Relaxed structures: HgZnS2

The outermost plane of S on both faces of a (110) film of HgZnS2 was replaced by Se or Te. The film has 16 atoms in its cell. They relaxed, at the in-plane lattice that an earlier step gave it.

A (110) film of HgZnS2, about 8 Å thick (on the ordered crystal's own axes), relaxed in PBEsol:
16
Lattice="6.8305 -0.0079 0 -2.1812 6.4728 0 0 0 19.2406" pbc="T T F"
S 3.472 2.212 6.331
S -0.949 5.815 6.601
Hg 5.465 3.446 7.052
Zn 3.261 0.141 7.199
Hg 2.359 3.132 8.376
Zn -2.084 6.429 8.51
S 2.534 5.656 8.616
S 0.033 2.269 8.805
S -1.058 5.505 10.436
S 3.625 2.42 10.625
Zn -0.993 3.193 10.731
Hg 1.269 6.368 10.864
Zn 2.171 3.377 12.042
Hg 6.555 0.209 12.189
S 0.141 2.579 12.639
S 2.381 5.449 12.909

A (110) film of HgZnS2, about 8 Å thick (on the ordered crystal's own axes), relaxed in r2SCAN:
16
Lattice="6.8305 -0.0079 0 -2.1812 6.4728 0 0 0 19.2406" pbc="T T F"
S 3.483 2.203 6.268
S -0.952 5.824 6.567
Hg 5.483 3.44 7.007
Zn 3.27 0.136 7.157
Hg 2.346 3.142 8.303
Zn -2.089 6.425 8.489
S 2.522 5.666 8.609
S 0.028 2.265 8.809
S -1.063 5.501 10.432
S 3.612 2.43 10.631
Zn -0.998 3.189 10.752
Hg 1.255 6.378 10.938
Zn 2.18 3.373 12.084
Hg 6.573 0.203 12.234
S 0.139 2.587 12.674
S 2.392 5.439 12.972

A (110) film of HgZnS2, about 8 Å thick (on the ordered crystal's own axes), with Se for the outermost S, relaxed in PBEsol:
16
Lattice="6.8305 -0.0079 0 -2.1812 6.4728 0 0 0 19.578" pbc="T T F"
Se 3.441 2.244 6.32
S -0.976 5.812 6.762
Hg 5.523 3.422 7.236
Zn 3.238 0.113 7.353
Hg 2.392 3.134 8.533
Zn -2.095 6.432 8.671
S 2.519 5.673 8.793
S 0.049 2.27 8.993
S -1.042 5.506 10.585
S 3.609 2.436 10.785
Zn -1.004 3.196 10.907
Hg 1.302 6.37 11.045
Zn 2.148 3.349 12.225
Hg 6.614 0.185 12.342
S 0.115 2.576 12.816
Se 2.35 5.481 13.258

A (110) film of HgZnS2, about 8 Å thick (on the ordered crystal's own axes), with Se for the outermost S, relaxed in r2SCAN:
16
Lattice="6.8305 -0.0079 0 -2.1812 6.4728 0 0 0 19.578" pbc="T T F"
Se 3.454 2.243 6.258
S -0.984 5.815 6.726
Hg 5.549 3.407 7.201
Zn 3.238 0.113 7.304
Hg 2.389 3.144 8.468
Zn -2.103 6.426 8.648
S 2.5 5.688 8.781
S 0.048 2.264 9.002
S -1.042 5.5 10.576
S 3.591 2.452 10.797
Zn -1.013 3.19 10.93
Hg 1.298 6.381 11.11
Zn 2.148 3.349 12.274
Hg 6.64 0.17 12.377
S 0.106 2.579 12.852
Se 2.363 5.479 13.32

A (110) film of HgZnS2, about 8 Å thick (on the ordered crystal's own axes), with Te for the outermost S, relaxed in PBEsol:
16
Lattice="6.8305 -0.0079 0 -2.1812 6.4728 0 0 0 19.578" pbc="T T F"
Te 3.414 2.28 6.064
S -1.004 5.813 6.771
Hg 5.587 3.396 7.228
Zn 3.22 0.07 7.346
Hg 2.422 3.138 8.487
Zn -2.111 6.438 8.678
S 2.499 5.688 8.823
S 0.065 2.276 9.007
S -1.026 5.513 10.571
S 3.59 2.452 10.755
Zn -1.021 3.202 10.9
Hg 1.331 6.374 11.091
Zn 2.13 3.307 12.232
Hg 6.677 0.16 12.35
S 0.086 2.577 12.807
Te 2.324 5.516 13.514

A (110) film of HgZnS2, about 8 Å thick (on the ordered crystal's own axes), with Te for the outermost S, relaxed in r2SCAN:
16
Lattice="6.8305 -0.0079 0 -2.1812 6.4728 0 0 0 19.578" pbc="T T F"
Te 3.429 2.284 5.995
S -1.017 5.812 6.739
Hg 5.612 3.371 7.195
Zn 3.215 0.072 7.296
Hg 2.427 3.149 8.425
Zn -2.12 6.433 8.658
S 2.478 5.708 8.809
S 0.068 2.272 9.016
S -1.022 5.508 10.562
S 3.569 2.472 10.769
Zn -1.03 3.197 10.92
Hg 1.336 6.385 11.153
Zn 2.124 3.308 12.282
Hg 6.703 0.135 12.383
S 0.073 2.575 12.839
Te 2.338 5.52 13.583
